Relaxed structures: IrRh2Pt

Films of IrRh2Pt with (110) faces were cut to different thicknesses. Each has the bulk's composition, and bare surfaces. The in-plane lattice was held at the bulk's, and all atoms relaxed.

IrRh2Pt (P4/mmm), relaxed in r2SCAN:
{"group": "P4/mmm", "cell": {"a": 2.715, "c": 7.72}, "sites": [["Ir", "1c", 0.5, 0.5, 0], ["Pt", "1d", 0.5, 0.5, 0.5], ["Rh", "2g", 0, 0, 0.2408]]}

IrRh2Pt (P4/mmm), relaxed in PBEsol:
{"group": "P4/mmm", "cell": {"a": 2.702, "c": 7.674}, "sites": [["Ir", "1c", 0.5, 0.5, 0], ["Pt", "1d", 0.5, 0.5, 0.5], ["Rh", "2g", 0, 0, 0.2415]]}

IrRh2Pt (P4/mmm), relaxed in r2SCAN+SOC:
{"group": "P4/mmm", "cell": {"a": 2.715, "c": 7.726}, "sites": [["Ir", "1c", 0.5, 0.5, 0], ["Pt", "1d", 0.5, 0.5, 0.5], ["Rh", "2g", 0, 0, 0.2412]]}

The (110) surface of IrRh2Pt (P4/mmm), 3.8 Å film, relaxed in r2SCAN:
8
Lattice="7.72 0 0 0 3.8393 0 0 0 14.9107" pbc="T T F"
Pt 3.86 0 6.525
Rh 1.916 1.92 6.546
Rh 5.804 1.92 6.546
Ir 0 0 6.673
Ir 0 1.92 8.237
Rh 1.916 0 8.365
Rh 5.804 0 8.365
Pt 3.86 1.92 8.385

The (110) surface of IrRh2Pt (P4/mmm), 3.8 Å film, relaxed in PBEsol:
8
Lattice="7.6744 0 0 0 3.8214 0 0 0 14.9107" pbc="T T F"
Pt 3.837 0 6.533
Rh 1.905 1.911 6.553
Rh 5.769 1.911 6.553
Ir 0 0 6.66
Ir 0 1.911 8.251
Rh 1.905 0 8.358
Rh 5.769 0 8.358
Pt 3.837 1.911 8.377

The (110) surface of IrRh2Pt (P4/mmm), 3.8 Å film, relaxed in r2SCAN+SOC:
8
Lattice="7.726 0 0 0 3.8393 0 0 0 14.9107" pbc="T T F"
Pt 3.863 0 6.525
Rh 1.921 1.92 6.55
Rh 5.805 1.92 6.55
Ir 0 0 6.668
Ir 0 1.92 8.243
Rh 1.921 0 8.361
Rh 5.805 0 8.361
Pt 3.863 1.92 8.386

The (110) surface of IrRh2Pt (P4/mmm), 5.7 Å film, relaxed in r2SCAN:
12
Lattice="7.72 0 0 0 3.8393 0 0 0 16.8214" pbc="T T F"
Pt 3.86 0 6.52
Ir 0 0 6.634
Rh 1.865 1.92 6.551
Rh 5.855 1.92 6.551
Rh 1.919 0 8.411
Rh 5.801 0 8.411
Ir 0 1.92 8.411
Pt 3.86 1.92 8.411
Ir 0 0 10.187
Pt 3.86 0 10.302
Rh 1.865 1.92 10.27
Rh 5.855 1.92 10.27

The (110) surface of IrRh2Pt (P4/mmm), 5.7 Å film, relaxed in PBEsol:
12
Lattice="7.6744 0 0 0 3.8214 0 0 0 16.8214" pbc="T T F"
Pt 3.837 0 6.532
Ir 0 0 6.634
Rh 1.862 1.911 6.56
Rh 5.813 1.911 6.56
Rh 1.905 0 8.411
Rh 5.769 0 8.411
Ir 0 1.911 8.411
Pt 3.837 1.911 8.411
Ir 0 0 10.187
Pt 3.837 0 10.289
Rh 1.862 1.911 10.262
Rh 5.813 1.911 10.262

The (110) surface of IrRh2Pt (P4/mmm), 5.7 Å film, relaxed in r2SCAN+SOC:
12
Lattice="7.726 0 0 0 3.8393 0 0 0 16.8214" pbc="T T F"
Pt 3.863 0 6.523
Rh 1.872 1.92 6.549
Rh 5.854 1.92 6.549
Ir 0 0 6.631
Rh 1.917 0 8.411
Rh 5.809 0 8.411
Ir 0 1.92 8.411
Pt 3.863 1.92 8.411
Ir 0 0 10.191
Pt 3.863 0 10.299
Rh 1.872 1.92 10.273
Rh 5.854 1.92 10.273

The (110) surface of IrRh2Pt (P4/mmm), 7.6 Å film, relaxed in r2SCAN:
16
Lattice="7.72 0 0 0 3.8393 0 0 0 18.7321" pbc="T T F"
Pt 3.86 0 6.52
Rh 1.862 1.92 6.532
Rh 5.858 1.92 6.532
Ir 0 0 6.614
Rh 1.879 0 8.404
Rh 5.841 0 8.404
Ir 0 1.92 8.389
Pt 3.86 1.92 8.403
Ir 0 0 10.343
Pt 3.86 0 10.329
Rh 1.879 1.92 10.328
Rh 5.841 1.92 10.328
Ir 0 1.92 12.118
Rh 1.862 0 12.2
Rh 5.858 0 12.2
Pt 3.86 1.92 12.212

The (110) surface of IrRh2Pt (P4/mmm), 7.6 Å film, relaxed in PBEsol:
16
Lattice="7.6744 0 0 0 3.8214 0 0 0 18.7321" pbc="T T F"
Pt 3.837 0 6.533
Rh 1.86 1.911 6.549
Rh 5.815 1.911 6.549
Ir 0 0 6.619
Rh 1.872 0 8.407
Rh 5.802 0 8.407
Ir 0 1.911 8.398
Pt 3.837 1.911 8.407
Ir 0 0 10.334
Pt 3.837 0 10.325
Rh 1.872 1.911 10.325
Rh 5.802 1.911 10.325
Ir 0 1.911 12.113
Rh 1.86 0 12.183
Rh 5.815 0 12.183
Pt 3.837 1.911 12.199

The (110) surface of IrRh2Pt (P4/mmm), 7.6 Å film, relaxed in r2SCAN+SOC:
16
Lattice="7.726 0 0 0 3.8393 0 0 0 18.7321" pbc="T T F"
Pt 3.863 0 6.522
Rh 1.868 1.92 6.531
Rh 5.858 1.92 6.531
Ir 0 0 6.612
Rh 1.882 0 8.403
Rh 5.844 0 8.403
Ir 0 1.92 8.385
Pt 3.863 1.92 8.401
Ir 0 0 10.347
Pt 3.863 0 10.331
Rh 1.882 1.92 10.329
Rh 5.844 1.92 10.329
Ir 0 1.92 12.12
Rh 1.868 0 12.201
Rh 5.858 0 12.201
Pt 3.863 1.92 12.21

The (110) surface of IrRh2Pt (P4/mmm), 9.6 Å film, relaxed in r2SCAN:
20
Lattice="7.72 0 0 0 3.8393 0 0 0 20.6428" pbc="T T F"
Pt 3.86 0 6.519
Rh 1.873 1.92 6.534
Rh 5.847 1.92 6.534
Ir 0 0 6.614
Rh 1.874 0 8.396
Rh 5.846 0 8.396
Ir 0 1.92 8.361
Pt 3.86 1.92 8.407
Ir 0 0 10.321
Pt 3.86 0 10.321
Rh 1.855 1.92 10.321
Rh 5.865 1.92 10.321
Rh 1.874 0 12.247
Rh 5.846 0 12.247
Pt 3.86 1.92 12.236
Ir 0 1.92 12.281
Ir 0 0 14.029
Pt 3.86 0 14.123
Rh 1.873 1.92 14.109
Rh 5.847 1.92 14.109

The (110) surface of IrRh2Pt (P4/mmm), 9.6 Å film, relaxed in PBEsol:
20
Lattice="7.6744 0 0 0 3.8214 0 0 0 20.6428" pbc="T T F"
Pt 3.837 0 6.538
Ir 0 0 6.623
Rh 1.869 1.911 6.555
Rh 5.805 1.911 6.555
Rh 1.866 0 8.405
Rh 5.808 0 8.405
Ir 0 1.911 8.377
Pt 3.837 1.911 8.414
Ir 0 0 10.321
Pt 3.837 0 10.321
Rh 1.852 1.911 10.321
Rh 5.822 1.911 10.321
Rh 1.866 0 12.238
Rh 5.808 0 12.238
Pt 3.837 1.911 12.229
Ir 0 1.911 12.266
Ir 0 0 14.02
Pt 3.837 0 14.105
Rh 1.869 1.911 14.088
Rh 5.805 1.911 14.088

The (110) surface of IrRh2Pt (P4/mmm), 9.6 Å film, relaxed in r2SCAN+SOC:
20
Lattice="7.726 0 0 0 3.8393 0 0 0 20.6428" pbc="T T F"
Pt 3.863 0 6.518
Rh 1.879 1.92 6.535
Rh 5.847 1.92 6.535
Ir 0 0 6.609
Rh 1.878 0 8.393
Rh 5.848 0 8.393
Ir 0 1.92 8.364
Pt 3.863 1.92 8.404
Ir 0 0 10.321
Pt 3.863 0 10.321
Rh 1.862 1.92 10.321
Rh 5.864 1.92 10.321
Pt 3.863 1.92 12.239
Rh 1.878 0 12.25
Rh 5.848 0 12.25
Ir 0 1.92 12.279
Ir 0 0 14.034
Pt 3.863 0 14.124
Rh 1.879 1.92 14.108
Rh 5.847 1.92 14.108
